Crystal record: Nb6Au7 (R-3m)

Nb6Au7 was derived from Nb6Ni7 (R-3m) by replacing Ni by Au.

The geometry is from r2SCAN (500 eV cutoff) under symmetry constraints. Single-point runs followed with the hybrid HSE06. Values from PBEsol follow a separate relaxation.

Computing times, on virtual CPUs of a shared AMD EPYC server
Method | k-points | One run
r2SCAN | 8×8×8 | 85 s on 2 CPUs
PBEsol | 8×8×8 | 94 s on 1 CPU
r2SCAN+rVV10 | 8×8×8 | 49 s on 2 CPUs
HSE06 | 8×8×8 | 75 s on 16 CPUs
HSE03 | 8×8×8 | 1.9 min on 16 CPUs
One run is the wall time to compute the 13-atom cell from scratch, at fixed geometry with those k-points, plus any analysis of its bands, orbitals and charges, which differs between methods.

A machine-learned potential finds that this structure, once disturbed, distorts and gains at least 12 meV per atom. HSE06 tends to make a metal's bands too wide and its moments too large, so a GGA is often nearer to measurement. The density of states is a broadened average over interpolated bands, and can be 20% or more from the value at the Fermi level itself.

The crystal is trigonal (R-3m). Its primitive cell in extended XYZ format, in Å:
13
Lattice="-5.3497 0 0 2.6748 -4.633 0 2.6748 1.5443 9.3742" pbc="T T T"
Au 0 0 0
Au -1.323 0.764 7.129
Au 1.323 -3.853 2.245
Au 0 -1.528 7.129
Au 0 -1.561 2.245
Au 1.323 0.764 7.129
Au -1.323 -3.853 2.245
Nb 0 0 4.742
Nb 0 -3.089 4.632
Nb -2.675 -1.544 0.432
Nb 2.675 -1.544 8.942
Nb -2.675 -1.544 3.483
Nb 2.675 -1.544 5.891

Property | Method and value
Formation energy (eV/atom) | r2SCAN gives 0.098, PBEsol gives 0.074
Volume per atom (Å³) | r2SCAN gives 17.87, PBEsol gives 17.47
Density of states within 0.4 eV of E_F (states/eV per atom) | r2SCAN gives 0.97, HSE06 gives 0.81, PBEsol gives 1.02

It has no band gap in r2SCAN, and the states at the Fermi level are mainly Nb d. It has none in HSE06 or HSE03 either.

At 0 K, the machine-learned potential PET-OMat-S finds a vibration that is very soft or unstable. In r2SCAN it is unstable against its elements.